Relaxed structures: Sn3Ge4C

Films of Sn3Ge4C with (11-20) faces were cut to different thicknesses. Each has the bulk's composition, and bare surfaces. Indices refer to the conventional cell of the ordered crystal (P3m1). The in-plane lattice was held at the bulk's, and all atoms relaxed.

Sn3Ge4C (P3m1), relaxed in r2SCAN:
{"group": "P3m1", "cell": {"a": 4.049, "c": 13.524}, "sites": [["C", "1a", 0, 0, 0.8393], ["Ge", "1a", 0, 0, 0.6904], ["Ge", "1b", "1/3", "2/3", 0.0816], ["Ge", "1b", "1/3", "2/3", 0.4156], ["Ge", "1c", "2/3", "1/3", 0.1417], ["Sn", "1b", "1/3", "2/3", 0.6083], ["Sn", "1b", "1/3", "2/3", 0.8846], ["Sn", "1c", "2/3", "1/3", 0.3386]]}

Sn3Ge4C (P3m1), relaxed in PBEsol:
{"group": "P3m1", "cell": {"a": 4.035, "c": 13.501}, "sites": [["C", "1a", 0, 0, 0.8402], ["Ge", "1a", 0, 0, 0.6913], ["Ge", "1b", "1/3", "2/3", 0.081], ["Ge", "1b", "1/3", "2/3", 0.4159], ["Ge", "1c", "2/3", "1/3", 0.1412], ["Sn", "1b", "1/3", "2/3", 0.6084], ["Sn", "1b", "1/3", "2/3", 0.8841], ["Sn", "1c", "2/3", "1/3", 0.3379]]}

Sn3Ge4C (P3m1), relaxed in r2SCAN+rVV10:
{"group": "P3m1", "cell": {"a": 4.031, "c": 13.48}, "sites": [["C", "1a", 0, 0, 0.8397], ["Ge", "1a", 0, 0, 0.6906], ["Ge", "1b", "1/3", "2/3", 0.0814], ["Ge", "1b", "1/3", "2/3", 0.4157], ["Ge", "1c", "2/3", "1/3", 0.1415], ["Sn", "1b", "1/3", "2/3", 0.6082], ["Sn", "1b", "1/3", "2/3", 0.8846], ["Sn", "1c", "2/3", "1/3", 0.3382]]}

The (11-20) surface of Sn3Ge4C (P3m1), 4.0 Å film, relaxed in r2SCAN:
16
Lattice="13.5237 0 0 0 7.014 0 0 0 15.0173" pbc="T T F"
Ge 8.178 1.166 5.522
Ge 12.394 1.168 6.133
Sn 5.638 1.168 6.272
Sn 1.237 1.173 7.268
C 2.34 2.928 7.505
Ge 4.194 2.928 7.499
Sn 8.757 2.911 7.516
Ge 11.356 2.923 7.506
C 2.34 6.435 7.513
Ge 4.194 6.435 7.518
Sn 8.757 6.418 7.501
Ge 11.356 6.43 7.511
Sn 1.237 4.68 7.749
Sn 5.638 4.675 8.746
Ge 12.394 4.675 8.885
Ge 8.178 4.673 9.495

The (11-20) surface of Sn3Ge4C (P3m1), 4.0 Å film, relaxed in PBEsol:
16
Lattice="13.5008 0 0 0 6.9882 0 0 0 15.0173" pbc="T T F"
Ge 8.191 1.163 5.518
Ge 12.351 1.165 6.073
Sn 5.662 1.165 6.299
Sn 1.209 1.167 7.245
C 2.319 2.915 7.507
Ge 4.178 2.915 7.504
Sn 8.748 2.903 7.515
Ge 11.347 2.914 7.507
C 2.319 6.409 7.511
Ge 4.178 6.409 7.513
Sn 8.748 6.397 7.503
Ge 11.347 6.408 7.511
Sn 1.209 4.661 7.773
Sn 5.662 4.659 8.718
Ge 12.351 4.659 8.944
Ge 8.191 4.657 9.5

The (11-20) surface of Sn3Ge4C (P3m1), 4.0 Å film, relaxed in r2SCAN+rVV10:
16
Lattice="13.4831 0 0 0 6.9812 0 0 0 15.0173" pbc="T T F"
Ge 8.164 1.158 5.517
Ge 12.348 1.162 6.117
Sn 5.627 1.162 6.261
Sn 1.226 1.17 7.257
C 2.333 2.917 7.501
Ge 4.186 2.919 7.492
Sn 8.726 2.892 7.519
Ge 11.322 2.909 7.506
C 2.333 6.408 7.516
Ge 4.186 6.409 7.525
Sn 8.726 6.382 7.498
Ge 11.322 6.4 7.511
Sn 1.226 4.661 7.76
Sn 5.627 4.653 8.756
Ge 12.348 4.653 8.9
Ge 8.164 4.649 9.501

The (11-20) surface of Sn3Ge4C (P3m1), 6.1 Å film, relaxed in r2SCAN:
24
Lattice="13.5237 0 0 0 7.014 0 0 0 17.0346" pbc="T T F"
Ge 8.107 1.609 5.947
Ge 12.326 1.289 6.127
Ge 3.731 3.382 6.365
Sn 8.851 6.229 6.77
Sn 1.428 1.183 6.909
Sn 5.633 1.448 6.961
Ge 11.468 6.199 7.084
C 2.439 2.985 7.795
Ge 11.897 1.939 8.517
Sn 9.075 2.073 8.517
Sn 5.334 4.219 8.517
Ge 12.285 4.414 8.517
Ge 7.929 4.504 8.517
Sn 1.303 4.834 8.517
Ge 4.232 6.711 8.517
C 2.262 6.827 8.517
C 2.439 2.985 9.239
Ge 11.468 6.199 9.95
Sn 1.428 1.183 10.126
Sn 5.633 1.448 10.074
Sn 8.851 6.229 10.264
Ge 3.731 3.382 10.67
Ge 12.326 1.289 10.907
Ge 8.107 1.609 11.087

The (11-20) surface of Sn3Ge4C (P3m1), 6.1 Å film, relaxed in PBEsol:
24
Lattice="13.5008 0 0 0 6.9882 0 0 0 17.0346" pbc="T T F"
Ge 8.146 1.652 5.948
Ge 12.296 1.273 6.096
Ge 3.701 3.365 6.355
Sn 8.801 6.224 6.814
Sn 1.407 1.182 6.921
Sn 5.677 1.482 6.991
Ge 11.44 6.172 7.111
C 2.431 2.974 7.8
Ge 11.946 1.827 8.517
Sn 9.122 2.039 8.517
Sn 5.284 4.211 8.517
Ge 12.228 4.332 8.517
Ge 7.889 4.442 8.517
Sn 1.273 4.829 8.517
Ge 4.222 6.717 8.517
C 2.25 6.814 8.517
C 2.431 2.974 9.235
Ge 11.44 6.172 9.924
Sn 5.677 1.482 10.044
Sn 1.407 1.182 10.114
Sn 8.801 6.224 10.22
Ge 3.701 3.365 10.68
Ge 12.296 1.273 10.938
Ge 8.146 1.652 11.087

The (11-20) surface of Sn3Ge4C (P3m1), 6.1 Å film, relaxed in r2SCAN+rVV10:
24
Lattice="13.4831 0 0 0 6.9812 0 0 0 17.0346" pbc="T T F"
Ge 8.087 1.618 5.951
Ge 12.289 1.288 6.125
Ge 3.723 3.381 6.366
Sn 8.817 6.201 6.769
Sn 1.424 1.174 6.91
Sn 5.614 1.439 6.958
Ge 11.432 6.167 7.084
C 2.434 2.971 7.795
Ge 11.863 1.912 8.517
Sn 9.058 2.054 8.517
Sn 5.322 4.195 8.517
Ge 12.24 4.383 8.517
Ge 7.909 4.478 8.517
Sn 1.293 4.811 8.517
Ge 4.221 6.675 8.517
C 2.254 6.792 8.517
C 2.434 2.971 9.24
Ge 11.432 6.167 9.95
Sn 1.424 1.174 10.125
Sn 5.614 1.439 10.076
Sn 8.817 6.201 10.265
Ge 3.723 3.381 10.668
Ge 12.289 1.288 10.91
Ge 8.087 1.618 11.083

The (11-20) surface of Sn3Ge4C (P3m1), 8.1 Å film, relaxed in r2SCAN:
32
Lattice="13.5237 0 0 0 7.014 0 0 0 19.0519" pbc="T T F"
Sn 5.161 0.805 5.835
Ge 7.812 1.434 5.868
Ge 12.385 1.388 6.042
Sn 8.959 6.215 6.641
Ge 4.126 3.061 6.86
Sn 1.289 1.294 7.111
Ge 11.531 6.347 7.064
C 2.337 3.162 7.289
Ge 4.281 0.118 8.325
Sn 8.928 2.056 8.284
Ge 11.653 2.298 8.336
Ge 8.003 4.57 8.461
Sn 5.384 4.693 8.532
C 2.289 6.942 8.517
Sn 1.614 4.694 8.629
Ge 12.437 4.696 8.617
Sn 1.614 1.187 10.423
Ge 12.437 1.189 10.435
Sn 5.384 1.186 10.519
C 2.289 3.435 10.535
Ge 8.003 1.063 10.591
Ge 4.281 3.625 10.727
Ge 11.653 5.805 10.716
Sn 8.928 5.563 10.768
C 2.337 6.669 11.763
Sn 1.289 4.801 11.941
Ge 11.531 2.84 11.988
Ge 4.126 6.568 12.192
Sn 8.959 2.708 12.411
Ge 12.385 4.894 13.01
Sn 5.161 4.312 13.217
Ge 7.812 4.941 13.184

The (11-20) surface of Sn3Ge4C (P3m1), 8.1 Å film, relaxed in PBEsol:
32
Lattice="13.5008 0 0 0 6.9882 0 0 0 19.0519" pbc="T T F"
Sn 5.166 0.776 5.828
Ge 7.793 1.464 5.911
Ge 12.364 1.38 5.976
Sn 8.946 6.216 6.669
Ge 4.124 2.996 6.918
Sn 1.247 1.291 7.135
Ge 11.509 6.389 7.157
C 2.324 3.134 7.322
Ge 4.256 0.143 8.316
Sn 8.944 2.025 8.316
Ge 11.66 2.272 8.294
Ge 7.987 4.531 8.448
Sn 5.369 4.69 8.539
C 2.272 6.911 8.515
Sn 1.619 4.681 8.649
Ge 12.425 4.676 8.65
Sn 1.619 1.187 10.403
Ge 12.425 1.182 10.402
Sn 5.369 1.196 10.513
C 2.272 3.416 10.537
Ge 7.987 1.037 10.604
Ge 4.256 3.637 10.736
Sn 8.944 5.52 10.736
Ge 11.66 5.766 10.758
C 2.324 6.628 11.73
Ge 11.509 2.895 11.895
Sn 1.247 4.785 11.917
Ge 4.124 6.49 12.134
Sn 8.946 2.722 12.383
Ge 12.364 4.874 13.076
Ge 7.793 4.959 13.141
Sn 5.166 4.271 13.224

The (11-20) surface of Sn3Ge4C (P3m1), 8.1 Å film, relaxed in r2SCAN+rVV10:
32
Lattice="13.4831 0 0 0 6.9812 0 0 0 19.0519" pbc="T T F"
Sn 5.145 0.79 5.84
Ge 7.787 1.438 5.879
Ge 12.342 1.389 6.036
Sn 8.927 6.181 6.643
Ge 4.117 3.046 6.861
Sn 1.279 1.287 7.112
Ge 11.495 6.322 7.072
C 2.329 3.151 7.291
Ge 4.269 0.125 8.328
Sn 8.909 2.034 8.291
Ge 11.622 2.285 8.336
Ge 7.981 4.54 8.462
Sn 5.37 4.672 8.534
C 2.28 6.911 8.522
Sn 1.611 4.676 8.634
Ge 12.403 4.675 8.621
Sn 1.611 1.186 10.418
Ge 12.403 1.184 10.431
Sn 5.37 1.182 10.518
C 2.28 3.42 10.53
Ge 7.981 1.05 10.59
Ge 4.269 3.615 10.724
Ge 11.622 5.776 10.716
Sn 8.909 5.525 10.761
C 2.329 6.642 11.761
Sn 1.279 4.778 11.94
Ge 11.495 2.831 11.98
Ge 4.117 6.536 12.191
Sn 8.927 2.691 12.409
Ge 12.342 4.88 13.016
Sn 5.145 4.28 13.212
Ge 7.787 4.928 13.173

The (11-20) surface of Sn3Ge4C (P3m1), 10.1 Å film, relaxed in r2SCAN:
40
Lattice="13.5237 0 0 0 7.014 0 0 0 21.0692" pbc="T T F"
Sn 5.141 0.777 5.839
Ge 7.82 1.447 5.794
Ge 12.364 1.376 6.127
Sn 8.973 6.236 6.568
Ge 4.043 3.014 6.82
Ge 11.549 6.23 6.944
Sn 1.246 1.299 7.221
C 2.28 3.167 7.32
Sn 8.936 2.085 8.213
Ge 7.975 4.573 8.326
Ge 4.272 0.148 8.353
Ge 11.674 2.303 8.42
Sn 5.364 4.723 8.388
Ge 12.457 4.67 8.551
Sn 1.607 4.692 8.714
C 2.28 6.964 8.68
Sn 1.638 1.198 10.535
Sn 5.394 1.168 10.535
Ge 8.019 1.187 10.535
Ge 12.433 1.214 10.535
C 2.278 3.543 10.535
Ge 4.277 3.569 10.535
Sn 8.897 5.741 10.535
Ge 11.574 5.898 10.535
Sn 1.607 4.692 12.355
C 2.28 6.964 12.389
Ge 12.457 4.67 12.519
Ge 11.674 2.303 12.649
Ge 4.272 0.148 12.716
Ge 7.975 4.573 12.743
Sn 5.364 4.723 12.681
Sn 8.936 2.085 12.856
C 2.28 3.167 13.749
Sn 1.246 1.299 13.848
Ge 11.549 6.23 14.125
Ge 4.043 3.014 14.249
Sn 8.973 6.236 14.501
Ge 12.364 1.376 14.942
Sn 5.141 0.777 15.23
Ge 7.82 1.447 15.275

The (11-20) surface of Sn3Ge4C (P3m1), 10.1 Å film, relaxed in PBEsol:
40
Lattice="13.5008 0 0 0 6.9882 0 0 0 21.0692" pbc="T T F"
Sn 5.156 0.737 5.835
Ge 7.811 1.464 5.801
Ge 12.34 1.393 6.105
Sn 8.934 6.207 6.583
Ge 4.06 2.934 6.901
Ge 11.5 6.274 7.034
Sn 1.208 1.293 7.261
C 2.279 3.131 7.357
Sn 8.933 2.038 8.213
Ge 7.963 4.529 8.34
Ge 4.245 0.189 8.355
Ge 11.661 2.285 8.413
Sn 5.355 4.736 8.389
Ge 12.451 4.653 8.555
Sn 1.618 4.682 8.722
C 2.263 6.934 8.691
Sn 1.648 1.213 10.535
Sn 5.383 1.179 10.535
Ge 8.006 1.179 10.535
Ge 12.43 1.215 10.535
C 2.271 3.532 10.535
Ge 4.265 3.579 10.535
Sn 8.894 5.711 10.535
Ge 11.565 5.88 10.535
Sn 1.618 4.682 12.347
C 2.263 6.934 12.378
Ge 12.451 4.653 12.514
Ge 4.245 0.189 12.714
Ge 11.661 2.285 12.657
Ge 7.963 4.529 12.729
Sn 5.355 4.736 12.68
Sn 8.933 2.038 12.857
C 2.279 3.131 13.712
Sn 1.208 1.293 13.808
Ge 11.5 6.274 14.036
Ge 4.06 2.934 14.169
Sn 8.934 6.207 14.487
Ge 12.34 1.393 14.964
Sn 5.156 0.737 15.234
Ge 7.811 1.464 15.269

The (11-20) surface of Sn3Ge4C (P3m1), 10.1 Å film, relaxed in r2SCAN+rVV10:
40
Lattice="13.4831 0 0 0 6.9812 0 0 0 21.0692" pbc="T T F"
Ge 7.798 1.452 5.801
Sn 5.13 0.764 5.851
Ge 12.322 1.379 6.126
Sn 8.939 6.203 6.573
Ge 4.033 3 6.826
Ge 11.51 6.205 6.954
Sn 1.235 1.291 7.228
C 2.271 3.155 7.327
Sn 8.916 2.064 8.221
Ge 7.953 4.544 8.333
Ge 4.26 0.153 8.361
Ge 11.642 2.291 8.426
Sn 5.35 4.702 8.394
Ge 12.421 4.65 8.557
Sn 1.601 4.676 8.72
C 2.272 6.932 8.688
Sn 1.634 1.198 10.535
Sn 5.382 1.164 10.535
Ge 7.998 1.176 10.535
Ge 12.4 1.207 10.535
C 2.269 3.523 10.535
Ge 4.265 3.556 10.535
Sn 8.873 5.702 10.535
Ge 11.538 5.867 10.535
Sn 1.601 4.676 12.349
C 2.272 6.932 12.381
Ge 12.421 4.65 12.512
Ge 11.642 2.291 12.644
Ge 4.26 0.153 12.709
Ge 7.953 4.544 12.737
Sn 5.35 4.702 12.675
Sn 8.916 2.064 12.849
C 2.271 3.155 13.742
Sn 1.235 1.291 13.841
Ge 11.51 6.205 14.115
Ge 4.033 3 14.243
Sn 8.939 6.203 14.497
Ge 12.322 1.379 14.943
Sn 5.13 0.764 15.219
Ge 7.798 1.452 15.268
